Relaxed structures: K5SnAs3

Biaxial strain was applied to K5SnAs3 in the (001) plane. Positive strain is tensile. The atoms and the rest of the lattice relaxed, so that the only stress is the imposed one.

K5SnAs3 (P21/c), relaxed in PBEsol (VASP):
{"group": "P2_1/c", "cell": {"a": 9.194, "b": 8.253, "c": 17.725, "beta": 121.0}, "sites": [["As", "4e", 0.1986, 0.2278, 0.775], ["As", "4e", 0.2385, 0.7407, 0.0799], ["As", "4e", 0.4849, 0.1865, 0.0648], ["K", "4e", 0.1056, 0.0053, 0.9123], ["K", "4e", 0.1583, 0.1723, 0.5799], ["K", "4e", 0.1639, 0.6645, 0.2417], ["K", "4e", 0.2642, 0.5172, 0.924], ["K", "4e", 0.4499, 0.0123, 0.2567], ["Sn", "4e", 0.4887, 0.1409, 0.9141]]}

K5SnAs3 (P21/c), -0.5% biaxial strain in the (001) plane, relaxed in PBEsol (VASP):
{"group": "P2_1/c", "cell": {"a": 9.161, "b": 8.216, "c": 17.754, "beta": 120.69}, "sites": [["As", "4e", 0.2009, 0.2278, 0.7759], ["As", "4e", 0.236, 0.7417, 0.08], ["As", "4e", 0.4853, 0.1879, 0.0645], ["K", "4e", 0.1052, 0.0075, 0.9129], ["K", "4e", 0.1585, 0.173, 0.5809], ["K", "4e", 0.1639, 0.6659, 0.2429], ["K", "4e", 0.2637, 0.5155, 0.925], ["K", "4e", 0.452, 0.011, 0.2577], ["Sn", "4e", 0.4903, 0.1407, 0.9144]]}

K5SnAs3 (P21/c), +0.5% biaxial strain in the (001) plane, relaxed in PBEsol (VASP):
{"group": "P2_1/c", "cell": {"a": 9.253, "b": 8.298, "c": 17.698, "beta": 121.4}, "sites": [["As", "4e", 0.1961, 0.2279, 0.7741], ["As", "4e", 0.2417, 0.7394, 0.0797], ["As", "4e", 0.4845, 0.1849, 0.0652], ["K", "4e", 0.1068, 0.0033, 0.9117], ["K", "4e", 0.1579, 0.1719, 0.5789], ["K", "4e", 0.1637, 0.6629, 0.2402], ["K", "4e", 0.2654, 0.5185, 0.923], ["K", "4e", 0.4474, 0.0139, 0.2554], ["Sn", "4e", 0.4869, 0.1412, 0.9138]]}

K5SnAs3 (P21/c), +1% biaxial strain in the (001) plane, relaxed in PBEsol (VASP):
{"group": "P2_1/c", "cell": {"a": 9.299, "b": 8.34, "c": 17.672, "beta": 121.73}, "sites": [["As", "4e", 0.1938, 0.228, 0.7733], ["As", "4e", 0.2445, 0.7383, 0.0795], ["As", "4e", 0.4842, 0.1834, 0.0656], ["K", "4e", 0.1078, 0.0013, 0.9111], ["K", "4e", 0.1576, 0.1716, 0.5779], ["K", "4e", 0.1637, 0.6615, 0.2389], ["K", "4e", 0.2661, 0.5199, 0.9221], ["K", "4e", 0.4452, 0.0153, 0.2543], ["Sn", "4e", 0.4854, 0.1414, 0.9135]]}

K5SnAs3 (P21/c), +1% biaxial strain in the (001) plane, other dimensions held, relaxed in PBEsol (VASP):
{"group": "P2_1/c", "cell": {"a": 9.299, "b": 8.34, "c": 17.774, "beta": 121.42}, "sites": [["As", "4e", 0.1966, 0.2274, 0.7746], ["As", "4e", 0.2433, 0.7388, 0.0796], ["As", "4e", 0.4848, 0.1838, 0.0652], ["K", "4e", 0.1093, 0.0025, 0.9122], ["K", "4e", 0.1578, 0.1717, 0.5789], ["K", "4e", 0.1638, 0.6625, 0.2398], ["K", "4e", 0.267, 0.5187, 0.9231], ["K", "4e", 0.4464, 0.0154, 0.2547], ["Sn", "4e", 0.4867, 0.1412, 0.9139]]}
